Crystal record: TiV2Ga4 (I4/mmm)

This crystal was built from HfV2Ga4 (I4/mmm) by replacing Hf by Ti.

Method
We optimised the atoms and lattice with plane-wave r2SCAN, keeping the symmetry. For comparison we relaxed it with the hybrid HSE06, PBEsol and the machine-learned potential SevenNet-l3i5.

Computing times, on virtual CPUs of a shared AMD EPYC server
Method | k-points | One run
r2SCAN | 9×9×9 | 44 s on 1 CPU
PBEsol | 9×9×9 | 29 s on 1 CPU
r2SCAN+SOC | 9×9×9 | 96 s on 1 CPU
HSE06 | 7×7×7 | 36 s on 4 CPUs
SevenNet-l3i5 | n/a | under 1 s on 1 CPU
One run is the wall time to compute the 7-atom cell from scratch, at fixed geometry with those k-points, plus any analysis of its bands, orbitals and charges, which differs between methods.

HSE06 tends to make a metal's bands too wide and its moments too large, so a GGA is often nearer to measurement. The density of states is a broadened average over interpolated bands, and can be 20% or more from the value at the Fermi level itself.

Structure
{"space_group": "I4/mmm (No. 139)", "abc_angstrom": [6.328, 6.328, 5.125], "angles": [90, 90, 90], "sites": [["V", "4d", 0, 0.5, 0.25], ["Ga", "8h", 0.299, 0.299, 0], ["Ti", "2a", 0, 0, 0]]}

Properties
Property | Method and value
Formation energy (eV/atom) | r2SCAN gives −0.375, HSE06 gives −0.384, PBEsol gives −0.371, SevenNet-l3i5 gives −0.309
Volume per atom (Å³) | r2SCAN gives 14.66, HSE06 gives 14.63, PBEsol gives 14.44, SevenNet-l3i5 gives 15.08
Bulk modulus (GPa) | HSE06 gives 146, PBEsol gives 145, SevenNet-l3i5 gives 127
Density of states at E_F (states/eV per atom) | r2SCAN gives 0.38, HSE06 gives 0.26, PBEsol gives 0.39
Shear modulus (GPa) | HSE06 gives 96, PBEsol gives 97, SevenNet-l3i5 gives 54
Debye temperature from elasticity (K) | HSE06 gives 502, PBEsol gives 502, SevenNet-l3i5 gives 383
Highest phonon at Γ (cm⁻¹) | HSE06 gives 330, PBEsol gives 322, SevenNet-l3i5 gives 360

It has no band gap in r2SCAN, and the states at the Fermi level are mainly V d and Ti d. It has none in HSE06 either.

Stability
At 0 K, r2SCAN finds no imaginary vibration in a supercell of 56 atoms.